Relaxed structures: Al6As5Sb

Biaxial strain was applied to Al6As5Sb in the (0001) plane. Positive strain is tensile. Indices refer to the conventional cell of the ordered crystal (P3m1). The atoms and the rest of the lattice relaxed, so that the only stress is the imposed one.

Al6As5Sb (P3m1), relaxed in r2SCAN (VASP):
{"group": "P3m1", "cell": {"a": 4.072, "c": 19.981}, "sites": [["Al", "1a", 0, 0, 0.5095], ["Al", "1a", 0, 0, 0.998], ["Al", "1b", "1/3", "2/3", 0.1609], ["Al", "1b", "1/3", "2/3", 0.6723], ["Al", "1c", "2/3", "1/3", 0.3234], ["Al", "1c", "2/3", "1/3", 0.8352], ["As", "1a", 0, 0, 0.8749], ["As", "1b", "1/3", "2/3", 0.0378], ["As", "1b", "1/3", "2/3", 0.5491], ["As", "1c", "2/3", "1/3", 0.2005], ["As", "1c", "2/3", "1/3", 0.7121], ["Sb", "1a", 0, 0, 0.3764]]}

Al6As5Sb (P3m1), relaxed in PBEsol (VASP):
{"group": "P3m1", "cell": {"a": 4.073, "c": 19.981}, "sites": [["Al", "1a", 0, 0, 0.5094], ["Al", "1a", 0, 0, 0.998], ["Al", "1b", "1/3", "2/3", 0.161], ["Al", "1b", "1/3", "2/3", 0.6723], ["Al", "1c", "2/3", "1/3", 0.3235], ["Al", "1c", "2/3", "1/3", 0.8352], ["As", "1a", 0, 0, 0.8748], ["As", "1b", "1/3", "2/3", 0.0378], ["As", "1b", "1/3", "2/3", 0.549], ["As", "1c", "2/3", "1/3", 0.2005], ["As", "1c", "2/3", "1/3", 0.7119], ["Sb", "1a", 0, 0, 0.3766]]}

Al6As5Sb (P3m1), -3% biaxial strain in the (0001) plane, relaxed in r2SCAN (VASP):
{"group": "P3m1", "cell": {"a": 3.95, "c": 20.285}, "sites": [["Al", "1a", 0, 0, 0.5084], ["Al", "1a", 0, 0, 0.9969], ["Al", "1b", "1/3", "2/3", 0.1597], ["Al", "1b", "1/3", "2/3", 0.6713], ["Al", "1c", "2/3", "1/3", 0.322], ["Al", "1c", "2/3", "1/3", 0.8341], ["As", "1a", 0, 0, 0.876], ["As", "1b", "1/3", "2/3", 0.0388], ["As", "1b", "1/3", "2/3", 0.5503], ["As", "1c", "2/3", "1/3", 0.2014], ["As", "1c", "2/3", "1/3", 0.7132], ["Sb", "1a", 0, 0, 0.3779]]}

Al6As5Sb (P3m1), -3% biaxial strain in the (0001) plane, relaxed in PBEsol (VASP):
{"group": "P3m1", "cell": {"a": 3.951, "c": 20.329}, "sites": [["Al", "1a", 0, 0, 0.5086], ["Al", "1a", 0, 0, 0.9967], ["Al", "1b", "1/3", "2/3", 0.1594], ["Al", "1b", "1/3", "2/3", 0.6714], ["Al", "1c", "2/3", "1/3", 0.3216], ["Al", "1c", "2/3", "1/3", 0.8341], ["As", "1a", 0, 0, 0.876], ["As", "1b", "1/3", "2/3", 0.0388], ["As", "1b", "1/3", "2/3", 0.5504], ["As", "1c", "2/3", "1/3", 0.2013], ["As", "1c", "2/3", "1/3", 0.7133], ["Sb", "1a", 0, 0, 0.3784]]}

Al6As5Sb (P3m1), -1.5% biaxial strain in the (0001) plane, relaxed in r2SCAN (VASP):
{"group": "P3m1", "cell": {"a": 4.011, "c": 20.129}, "sites": [["Al", "1a", 0, 0, 0.509], ["Al", "1a", 0, 0, 0.9975], ["Al", "1b", "1/3", "2/3", 0.1603], ["Al", "1b", "1/3", "2/3", 0.6719], ["Al", "1c", "2/3", "1/3", 0.3227], ["Al", "1c", "2/3", "1/3", 0.8347], ["As", "1a", 0, 0, 0.8754], ["As", "1b", "1/3", "2/3", 0.0382], ["As", "1b", "1/3", "2/3", 0.5497], ["As", "1c", "2/3", "1/3", 0.2009], ["As", "1c", "2/3", "1/3", 0.7126], ["Sb", "1a", 0, 0, 0.3772]]}

Al6As5Sb (P3m1), -1.5% biaxial strain in the (0001) plane, relaxed in PBEsol (VASP):
{"group": "P3m1", "cell": {"a": 4.012, "c": 20.147}, "sites": [["Al", "1a", 0, 0, 0.5088], ["Al", "1a", 0, 0, 0.9975], ["Al", "1b", "1/3", "2/3", 0.1604], ["Al", "1b", "1/3", "2/3", 0.6717], ["Al", "1c", "2/3", "1/3", 0.3228], ["Al", "1c", "2/3", "1/3", 0.8346], ["As", "1a", 0, 0, 0.8754], ["As", "1b", "1/3", "2/3", 0.0383], ["As", "1b", "1/3", "2/3", 0.5496], ["As", "1c", "2/3", "1/3", 0.201], ["As", "1c", "2/3", "1/3", 0.7125], ["Sb", "1a", 0, 0, 0.3774]]}

Al6As5Sb (P3m1), +1.5% biaxial strain in the (0001) plane, relaxed in r2SCAN (VASP):
{"group": "P3m1", "cell": {"a": 4.133, "c": 19.84}, "sites": [["Al", "1a", 0, 0, 0.5099], ["Al", "1a", 0, 0, 0.9985], ["Al", "1b", "1/3", "2/3", 0.1615], ["Al", "1b", "1/3", "2/3", 0.6727], ["Al", "1c", "2/3", "1/3", 0.3241], ["Al", "1c", "2/3", "1/3", 0.8356], ["As", "1a", 0, 0, 0.8744], ["As", "1b", "1/3", "2/3", 0.0373], ["As", "1b", "1/3", "2/3", 0.5486], ["As", "1c", "2/3", "1/3", 0.2001], ["As", "1c", "2/3", "1/3", 0.7115], ["Sb", "1a", 0, 0, 0.3757]]}

Al6As5Sb (P3m1), +1.5% biaxial strain in the (0001) plane, relaxed in PBEsol (VASP):
{"group": "P3m1", "cell": {"a": 4.134, "c": 19.824}, "sites": [["Al", "1a", 0, 0, 0.5099], ["Al", "1a", 0, 0, 0.9986], ["Al", "1b", "1/3", "2/3", 0.1616], ["Al", "1b", "1/3", "2/3", 0.6728], ["Al", "1c", "2/3", "1/3", 0.3242], ["Al", "1c", "2/3", "1/3", 0.8357], ["As", "1a", 0, 0, 0.8743], ["As", "1b", "1/3", "2/3", 0.0373], ["As", "1b", "1/3", "2/3", 0.5484], ["As", "1c", "2/3", "1/3", 0.2], ["As", "1c", "2/3", "1/3", 0.7114], ["Sb", "1a", 0, 0, 0.3759]]}

Al6As5Sb (P3m1), +3% biaxial strain in the (0001) plane, relaxed in r2SCAN (VASP):
{"group": "P3m1", "cell": {"a": 4.194, "c": 19.708}, "sites": [["Al", "1a", 0, 0, 0.5102], ["Al", "1a", 0, 0, 0.9989], ["Al", "1b", "1/3", "2/3", 0.162], ["Al", "1b", "1/3", "2/3", 0.6731], ["Al", "1c", "2/3", "1/3", 0.3248], ["Al", "1c", "2/3", "1/3", 0.836], ["As", "1a", 0, 0, 0.874], ["As", "1b", "1/3", "2/3", 0.037], ["As", "1b", "1/3", "2/3", 0.5481], ["As", "1c", "2/3", "1/3", 0.1999], ["As", "1c", "2/3", "1/3", 0.711], ["Sb", "1a", 0, 0, 0.375]]}

Al6As5Sb (P3m1), +3% biaxial strain in the (0001) plane, relaxed in PBEsol (VASP):
{"group": "P3m1", "cell": {"a": 4.195, "c": 19.675}, "sites": [["Al", "1a", 0, 0, 0.5103], ["Al", "1a", 0, 0, 0.9991], ["Al", "1b", "1/3", "2/3", 0.1622], ["Al", "1b", "1/3", "2/3", 0.6732], ["Al", "1c", "2/3", "1/3", 0.3249], ["Al", "1c", "2/3", "1/3", 0.8362], ["As", "1a", 0, 0, 0.8738], ["As", "1b", "1/3", "2/3", 0.0369], ["As", "1b", "1/3", "2/3", 0.5479], ["As", "1c", "2/3", "1/3", 0.1997], ["As", "1c", "2/3", "1/3", 0.7109], ["Sb", "1a", 0, 0, 0.3751]]}

Al6As5Sb (P3m1), +3% biaxial strain in the (0001) plane, other dimensions held, relaxed in r2SCAN (VASP):
{"group": "P3m1", "cell": {"a": 4.194, "c": 19.981}, "sites": [["Al", "1a", 0, 0, 0.5098], ["Al", "1a", 0, 0, 0.9986], ["Al", "1b", "1/3", "2/3", 0.1616], ["Al", "1b", "1/3", "2/3", 0.6727], ["Al", "1c", "2/3", "1/3", 0.3245], ["Al", "1c", "2/3", "1/3", 0.8356], ["As", "1a", 0, 0, 0.8744], ["As", "1b", "1/3", "2/3", 0.0374], ["As", "1b", "1/3", "2/3", 0.5484], ["As", "1c", "2/3", "1/3", 0.2003], ["As", "1c", "2/3", "1/3", 0.7114], ["Sb", "1a", 0, 0, 0.3752]]}

Al6As5Sb (P3m1), +3% biaxial strain in the (0001) plane, other dimensions held, relaxed in PBEsol (VASP):
{"group": "P3m1", "cell": {"a": 4.195, "c": 19.981}, "sites": [["Al", "1a", 0, 0, 0.5097], ["Al", "1a", 0, 0, 0.9987], ["Al", "1b", "1/3", "2/3", 0.1618], ["Al", "1b", "1/3", "2/3", 0.6727], ["Al", "1c", "2/3", "1/3", 0.3246], ["Al", "1c", "2/3", "1/3", 0.8357], ["As", "1a", 0, 0, 0.8743], ["As", "1b", "1/3", "2/3", 0.0373], ["As", "1b", "1/3", "2/3", 0.5483], ["As", "1c", "2/3", "1/3", 0.2002], ["As", "1c", "2/3", "1/3", 0.7113], ["Sb", "1a", 0, 0, 0.3753]]}
